Relaxed structures: BeCdZn2S4

In BeCdZn2S4, one S atom in 16 (next to 1 Be and 3 Zn) was replaced by N, P or Sb. All runs used one cell of 32 atoms, in which the atoms and the lattice relaxed.

BeCdZn2S4 (R3m), relaxed in PBEsol:
{"group": "R3m", "cell": {"a": 3.762, "c": 37.57}, "sites": [["Be", "3a", 0, 0, 0.2507], ["Cd", "3a", 0, 0, 0.7521], ["S", "3a", 0, 0, 0.0548], ["S", "3a", 0, 0, 0.3059], ["S", "3a", 0, 0, 0.5681], ["S", "3a", 0, 0, 0.8182], ["Zn", "3a", 0, 0, 0.5065], ["Zn", "3a", 0, 0, 0.9938]]}

BeCdZn2S4 (R3m), relaxed in r2SCANh:
{"group": "R3m", "cell": {"a": 3.787, "c": 37.835}, "sites": [["Be", "3a", 0, 0, 0.749], ["Cd", "3a", 0, 0, 0.2481], ["S", "3a", 0, 0, 0.1819], ["S", "3a", 0, 0, 0.4321], ["S", "3a", 0, 0, 0.6941], ["S", "3a", 0, 0, 0.9453], ["Zn", "3a", 0, 0, 0.0062], ["Zn", "3a", 0, 0, 0.4935]]}

BeCdZn2S4 (R3m), relaxed in HSE06:
{"group": "R3m", "cell": {"a": 3.803, "c": 37.928}, "sites": [["Be", "3a", 0, 0, 0.251], ["Cd", "3a", 0, 0, 0.7518], ["S", "3a", 0, 0, 0.055], ["S", "3a", 0, 0, 0.3057], ["S", "3a", 0, 0, 0.5682], ["S", "3a", 0, 0, 0.818], ["Zn", "3a", 0, 0, 0.5066], ["Zn", "3a", 0, 0, 0.9937]]}

N substituting for S (next to 1 Be and 3 Zn) in BeCdZn2S4 (R3m), 1 in 16, spin-polarized, relaxed in r2SCAN:
{"group": "R3m", "cell": {"a": 7.469, "c": 37.606}, "sites": [["Be", "3a", 0, 0, 0.2602], ["Be", "9b", 0.1694, 0.3388, 0.5853], ["Cd", "3a", 0, 0, 0.7494], ["Cd", "9b", 0.1689, 0.3378, 0.0862], ["N", "3a", 0, 0, 0.3034], ["S", "3a", 0, 0, 0.0549], ["S", "3a", 0, 0, 0.5689], ["S", "3a", 0, 0, 0.8167], ["S", "9b", 0.0001, 0.5001, 0.8187], ["S", "9b", 0.0017, 0.5008, 0.5694], ["S", "9b", 0.0041, 0.5021, 0.307], ["S", "9b", 0.0063, 0.5031, 0.0518], ["Zn", "3a", 0, 0, 0.5082], ["Zn", "3a", 0, 0, 0.9929], ["Zn", "9b", 0.0019, 0.5009, 0.5082], ["Zn", "9b", 0.0489, 0.5244, 0.9887]]}

N substituting for S (next to 1 Be and 3 Zn) in BeCdZn2S4 (R3m), 1 in 16, spin-polarized, relaxed in PBEsol:
{"group": "R3m", "cell": {"a": 7.415, "c": 37.329}, "sites": [["Be", "3a", 0, 0, 0.2598], ["Be", "9b", 0.1691, 0.3382, 0.5851], ["Cd", "3a", 0, 0, 0.7496], ["Cd", "9b", 0.169, 0.3381, 0.0862], ["N", "3a", 0, 0, 0.3034], ["S", "3a", 0, 0, 0.055], ["S", "3a", 0, 0, 0.5691], ["S", "3a", 0, 0, 0.8167], ["S", "9b", 0.0001, 0.5001, 0.8186], ["S", "9b", 0.0009, 0.5004, 0.5696], ["S", "9b", 0.0049, 0.5024, 0.307], ["S", "9b", 0.0058, 0.5029, 0.0518], ["Zn", "3a", 0, 0, 0.5081], ["Zn", "3a", 0, 0, 0.9928], ["Zn", "9b", 0.0018, 0.5009, 0.5082], ["Zn", "9b", 0.0486, 0.5243, 0.9887]]}

P substituting for S (next to 1 Be and 3 Zn) in BeCdZn2S4 (R3m), 1 in 16, spin-polarized, relaxed in r2SCAN:
{"group": "R3m", "cell": {"a": 7.558, "c": 38.086}, "sites": [["Be", "3a", 0, 0, 0.75], ["Be", "9b", 0.0006, 0.5003, 0.7491], ["Cd", "3a", 0, 0, 0.2467], ["Cd", "9b", 0.1668, 0.3336, 0.5812], ["P", "3a", 0, 0, 0.6949], ["S", "3a", 0, 0, 0.1816], ["S", "3a", 0, 0, 0.4322], ["S", "3a", 0, 0, 0.9457], ["S", "9b", 0.003, 0.5015, 0.9451], ["S", "9b", 0.1667, 0.3334, 0.5153], ["S", "9b", 0.1673, 0.3345, 0.0274], ["S", "9b", 0.1679, 0.3358, 0.7659], ["Zn", "3a", 0, 0, 0.0066], ["Zn", "3a", 0, 0, 0.4932], ["Zn", "9b", 0.1667, 0.3334, 0.8267], ["Zn", "9b", 0.1693, 0.3387, 0.3391]]}

P substituting for S (next to 1 Be and 3 Zn) in BeCdZn2S4 (R3m), 1 in 16, spin-polarized, relaxed in PBEsol:
{"group": "R3m", "cell": {"a": 7.504, "c": 37.802}, "sites": [["Be", "3a", 0, 0, 0.2497], ["Be", "9b", 0.1669, 0.3337, 0.584], ["Cd", "3a", 0, 0, 0.7535], ["Cd", "9b", 0.0001, 0.5001, 0.7521], ["P", "3a", 0, 0, 0.3051], ["S", "3a", 0, 0, 0.0544], ["S", "3a", 0, 0, 0.568], ["S", "3a", 0, 0, 0.8185], ["S", "9b", 0, 0.5, 0.818], ["S", "9b", 0.0015, 0.5008, 0.306], ["S", "9b", 0.0021, 0.501, 0.5676], ["S", "9b", 0.1684, 0.3368, 0.3884], ["Zn", "3a", 0, 0, 0.5067], ["Zn", "3a", 0, 0, 0.9933], ["Zn", "9b", 0.0057, 0.5029, 0.9942], ["Zn", "9b", 0.1667, 0.3334, 0.84]]}

Sb substituting for S (next to 1 Be and 3 Zn) in BeCdZn2S4 (R3m), 1 in 16, spin-polarized, relaxed in r2SCAN:
{"group": "R3m", "cell": {"a": 7.62, "c": 38.42}, "sites": [["Be", "3a", 0, 0, 0.7547], ["Be", "9b", 0.1675, 0.335, 0.0831], ["Cd", "3a", 0, 0, 0.2442], ["Cd", "9b", 0.1679, 0.3359, 0.5817], ["S", "3a", 0, 0, 0.1804], ["S", "3a", 0, 0, 0.4329], ["S", "3a", 0, 0, 0.9463], ["S", "9b", 0.0084, 0.5042, 0.943], ["S", "9b", 0.1667, 0.3335, 0.0279], ["S", "9b", 0.1668, 0.3335, 0.5158], ["S", "9b", 0.1683, 0.3366, 0.7672], ["Sb", "3a", 0, 0, 0.6939], ["Zn", "3a", 0, 0, 0.0066], ["Zn", "3a", 0, 0, 0.4941], ["Zn", "9b", 0.0006, 0.5003, 0.4942], ["Zn", "9b", 0.0225, 0.5113, 0.0027]]}

Sb substituting for S (next to 1 Be and 3 Zn) in BeCdZn2S4 (R3m), 1 in 16, spin-polarized, relaxed in PBEsol:
{"group": "R3m", "cell": {"a": 7.562, "c": 38.145}, "sites": [["Be", "3a", 0, 0, 0.245], ["Be", "9b", 0.0017, 0.5009, 0.25], ["Cd", "3a", 0, 0, 0.7561], ["Cd", "9b", 0.0025, 0.5012, 0.7517], ["S", "3a", 0, 0, 0.0538], ["S", "3a", 0, 0, 0.5672], ["S", "3a", 0, 0, 0.8197], ["S", "9b", 0.0001, 0.5, 0.3054], ["S", "9b", 0.0002, 0.5001, 0.8175], ["S", "9b", 0.003, 0.5015, 0.5663], ["S", "9b", 0.1711, 0.3422, 0.3904], ["Sb", "3a", 0, 0, 0.306], ["Zn", "3a", 0, 0, 0.5058], ["Zn", "3a", 0, 0, 0.9934], ["Zn", "9b", 0.1672, 0.3343, 0.8391], ["Zn", "9b", 0.1782, 0.3564, 0.3307]]}
